Relaxed structures: PbCdZn2Se4

In PbCdZn2Se4, every Cd atom was replaced by Be or Hg. Each began in the structure of PbCdZn2Se4, and the atoms and the lattice relaxed within its symmetry.

PbCdZn2Se4 (P3m1), unstable to distortion according to a learned potential, relaxed in PBEsol (GPAW):
{"group": "P3m1", "cell": {"a": 4.118, "c": 14.728}, "sites": [["Cd", "1a", 0, 0, 0.7276], ["Pb", "1c", "2/3", "1/3", 0.0127], ["Se", "1a", 0, 0, 0.4459], ["Se", "1a", 0, 0, 0.9076], ["Se", "1c", "2/3", "1/3", 0.2273], ["Se", "1c", "2/3", "1/3", 0.6611], ["Zn", "1a", 0, 0, 0.2772], ["Zn", "1c", "2/3", "1/3", 0.4923]]}

PbCdZn2Se4 (P3m1), unstable to distortion according to a learned potential, relaxed in r2SCAN (VASP):
{"group": "P3m1", "cell": {"a": 4.151, "c": 14.875}, "sites": [["Cd", "1a", 0, 0, 0.727], ["Pb", "1c", "2/3", "1/3", 0.0125], ["Se", "1a", 0, 0, 0.4461], ["Se", "1a", 0, 0, 0.9079], ["Se", "1c", "2/3", "1/3", 0.2281], ["Se", "1c", "2/3", "1/3", 0.6605], ["Zn", "1a", 0, 0, 0.2778], ["Zn", "1c", "2/3", "1/3", 0.4919]]}

PbCdZn2Se4 (P3m1), unstable to distortion according to a learned potential, relaxed in SCAN (VASP):
{"group": "P3m1", "cell": {"a": 4.134, "c": 14.841}, "sites": [["Cd", "1a", 0, 0, 0.7277], ["Pb", "1c", "2/3", "1/3", 0.0129], ["Se", "1a", 0, 0, 0.4456], ["Se", "1a", 0, 0, 0.908], ["Se", "1c", "2/3", "1/3", 0.2275], ["Se", "1c", "2/3", "1/3", 0.6606], ["Zn", "1a", 0, 0, 0.277], ["Zn", "1c", "2/3", "1/3", 0.4924]]}

PbCdZn2Se4 (P3m1), unstable to distortion according to a learned potential, relaxed in vdW-DF-cx (SIESTA):
{"group": "P3m1", "cell": {"a": 4.177, "c": 14.868}, "sites": [["Cd", "1a", 0, 0, 0.7275], ["Pb", "1c", "2/3", "1/3", 0.0139], ["Se", "1a", 0, 0, 0.4458], ["Se", "1a", 0, 0, 0.9082], ["Se", "1c", "2/3", "1/3", 0.2262], ["Se", "1c", "2/3", "1/3", 0.6614], ["Zn", "1a", 0, 0, 0.2767], ["Zn", "1c", "2/3", "1/3", 0.4921]]}

PbBeZn2Se4 (P3m1), unstable to distortion according to a learned potential, relaxed in PBEsol (GPAW):
{"group": "P3m1", "cell": {"a": 3.922, "c": 14.33}, "sites": [["Be", "1a", 0, 0, 0.724], ["Pb", "1c", "2/3", "1/3", 0.9988], ["Se", "1a", 0, 0, 0.4528], ["Se", "1a", 0, 0, 0.8825], ["Se", "1c", "2/3", "1/3", 0.2203], ["Se", "1c", "2/3", "1/3", 0.6841], ["Zn", "1a", 0, 0, 0.2795], ["Zn", "1c", "2/3", "1/3", 0.5098]]}

PbBeZn2Se4 (P3m1), unstable to distortion according to a learned potential, relaxed in r2SCAN (VASP):
{"group": "P3m1", "cell": {"a": 3.948, "c": 14.456}, "sites": [["Be", "1a", 0, 0, 0.7242], ["Pb", "1c", "2/3", "1/3", 0.9978], ["Se", "1a", 0, 0, 0.4532], ["Se", "1a", 0, 0, 0.8824], ["Se", "1c", "2/3", "1/3", 0.2214], ["Se", "1c", "2/3", "1/3", 0.6838], ["Zn", "1a", 0, 0, 0.2796], ["Zn", "1c", "2/3", "1/3", 0.5094]]}

PbBeZn2Se4 (P3m1), unstable to distortion according to a learned potential, relaxed in SCAN (VASP):
{"group": "P3m1", "cell": {"a": 3.936, "c": 14.417}, "sites": [["Be", "1a", 0, 0, 0.7239], ["Pb", "1c", "2/3", "1/3", 0.9984], ["Se", "1a", 0, 0, 0.4532], ["Se", "1a", 0, 0, 0.8824], ["Se", "1c", "2/3", "1/3", 0.2216], ["Se", "1c", "2/3", "1/3", 0.6834], ["Zn", "1a", 0, 0, 0.28], ["Zn", "1c", "2/3", "1/3", 0.5088]]}

PbHgZn2Se4 (P3m1), unstable to distortion according to a learned potential, relaxed in PBEsol (GPAW) (doubtful: two programs disagree under PBEsol):
{"group": "P3m1", "cell": {"a": 4.132, "c": 14.774}, "sites": [["Hg", "1a", 0, 0, 0.7289], ["Pb", "1c", "2/3", "1/3", 0.0137], ["Se", "1a", 0, 0, 0.4453], ["Se", "1a", 0, 0, 0.9096], ["Se", "1c", "2/3", "1/3", 0.228], ["Se", "1c", "2/3", "1/3", 0.6589], ["Zn", "1a", 0, 0, 0.277], ["Zn", "1c", "2/3", "1/3", 0.4904]]}

PbHgZn2Se4 (P3m1), unstable to distortion according to a learned potential, relaxed in r2SCAN (VASP) (doubtful: two programs disagree under PBEsol):
{"group": "P3m1", "cell": {"a": 4.159, "c": 14.92}, "sites": [["Hg", "1a", 0, 0, 0.7278], ["Pb", "1c", "2/3", "1/3", 0.0128], ["Se", "1a", 0, 0, 0.4459], ["Se", "1a", 0, 0, 0.9091], ["Se", "1c", "2/3", "1/3", 0.229], ["Se", "1c", "2/3", "1/3", 0.6589], ["Zn", "1a", 0, 0, 0.2778], ["Zn", "1c", "2/3", "1/3", 0.4905]]}

PbHgZn2Se4 (P3m1), unstable to distortion according to a learned potential, relaxed in vdW-DF-cx (SIESTA):
{"group": "P3m1", "cell": {"a": 4.194, "c": 14.873}, "sites": [["Hg", "1a", 0, 0, 0.728], ["Pb", "1c", "2/3", "1/3", 0.0148], ["Se", "1a", 0, 0, 0.4457], ["Se", "1a", 0, 0, 0.9096], ["Se", "1c", "2/3", "1/3", 0.2271], ["Se", "1c", "2/3", "1/3", 0.6599], ["Zn", "1a", 0, 0, 0.2769], ["Zn", "1c", "2/3", "1/3", 0.4897]]}
